Relaxed structures: MoPt5

Films of MoPt5 were cut with (010) or (100) faces. Each has the bulk's composition, and bare surfaces. The in-plane lattice was held at the bulk's, and all atoms relaxed.

The (100) surface of MoPt5 (Cmmm), 7.8 Å film, relaxed in r2SCAN (VASP):
24
Lattice="3.9552 0 0 0 11.8796 0 0 0 18.8244" pbc="T T F"
Pt 1.978 0 6.395
Pt 0 2.087 6.518
Pt 0 9.793 6.518
Pt 1.978 4.078 6.572
Pt 1.978 7.802 6.572
Mo 0 5.94 6.667
Mo 0 0 8.066
Pt 1.978 1.938 8.371
Pt 1.978 9.942 8.371
Pt 1.978 5.94 8.465
Pt 0 4.109 8.568
Pt 0 7.771 8.568
Pt 0 1.831 10.256
Pt 0 10.048 10.256
Pt 1.978 0 10.359
Pt 1.978 4.002 10.453
Pt 1.978 7.878 10.453
Mo 0 5.94 10.758
Mo 0 0 12.157
Pt 1.978 1.862 12.252
Pt 0 3.853 12.307
Pt 0 8.026 12.307
Pt 1.978 10.018 12.252
Pt 1.978 5.94 12.429

The (100) surface of MoPt5 (Cmmm), 7.8 Å film, relaxed in PBEsol (VASP):
24
Lattice="3.9273 0 0 0 11.7961 0 0 0 18.8244" pbc="T T F"
Pt 1.964 0 6.446
Pt 0 2.062 6.539
Pt 0 9.734 6.539
Pt 1.964 4.036 6.586
Pt 1.964 7.76 6.586
Mo 0 5.898 6.663
Mo 0 0 8.119
Pt 1.964 1.932 8.39
Pt 1.964 9.864 8.39
Pt 0 4.064 8.549
Pt 1.964 5.898 8.465
Pt 0 7.732 8.549
Pt 0 1.834 10.276
Pt 0 9.962 10.276
Pt 1.964 0 10.359
Pt 1.964 3.966 10.434
Pt 1.964 7.83 10.434
Mo 0 5.898 10.705
Mo 0 0 12.161
Pt 1.964 1.862 12.238
Pt 1.964 9.934 12.238
Pt 0 3.836 12.285
Pt 0 7.96 12.285
Pt 1.964 5.898 12.379
